Computed properties of Mg2Cd6TeSSe6 (P1)

Mg2Cd6TeSSe6 was derived from MgCd3SSe3 (Cm; itself made from CdSe by substitution) by replacing 50% of the S by Te in an ordered pattern.

How was it computed?
We optimised the atoms and lattice with plane-wave HSE06 in VASP. For comparison we relaxed it with r2SCAN (VASP) and the machine-learned potential MACE-MPA-0.

Computing times, on virtual CPUs of a shared Intel Xeon server
Method | k-points | One run
HSE06 (VASP) | 2×2×2 | 7 min on 16 CPUs
r2SCAN (VASP) | 4×4×4 | 4.5 min on 16 CPUs
MVS (VASP) | 4×4×4 | 6.3 min on 8 CPUs
HSE12 (VASP) | 2×2×2 | 5.2 min on 16 CPUs
MACE-MPA-0 | n/a | under 1 s on 1 CPU
One run is the wall time to compute the 16-atom cell from scratch, at fixed geometry with those k-points, plus any analysis of its bands, orbitals and charges, which differs between methods. Semilocal runs correct the energies, forces and stresses of HSE06 (VASP) for a coarse k-mesh, and a single run's time leaves them out.

Spin-orbit coupling is left out of the properties listed below, though the crystal holds Te. The formation energy's elemental references include the S8 molecule. The HSE06 k-mesh is coarse, which can put its gap about 0.05 eV off.

What does the calculation predict?
Method | Band gap (eV) | Formation energy (eV/atom) | Volume per atom (Å³) | Bulk modulus (GPa)
HSE06 | 1.92 | −0.884 | 28.61 | n/a
r2SCAN | 1.47 | −0.900 | 28.52 | n/a
MACE-MPA-0 | n/a | −0.762 | 29.78 | 40

In HSE06 the gap is direct in this ordered cell; the valence edge is mainly Se p and Te p. PBEsol in the program VASP disagrees on the band gap, giving 0.91 eV.

What is known of its stability?
At 0 K, MACE-MPA-0 finds no imaginary vibration at the zone centre.

Where are the atoms?
Triclinic, P1 (No. 1), with a = 8.273 Å, b = 8.273 Å, c = 8.660 Å, α = 105.1°, β = 105.2°, γ = 116.9°
Mg (0.151, 0.159, 0.327), (0.188, 0.182, 0.843)
Te (0.777, 0.905, 0.667)
S (0.779, 0.900, 0.172)
Se (0.271, 0.385, 0.165), (0.268, 0.385, 0.662), (0.858, 0.472, 0.331), (0.855, 0.484, 0.838), (0.342, 0.982, 0.326), (0.352, 0.981, 0.838)
Cd (0.091, 0.581, 0.167), (0.083, 0.582, 0.668), (0.588, 0.075, 0.168), (0.567, 0.092, 0.662), (0.669, 0.661, 0.319), (0.664, 0.670, 0.847)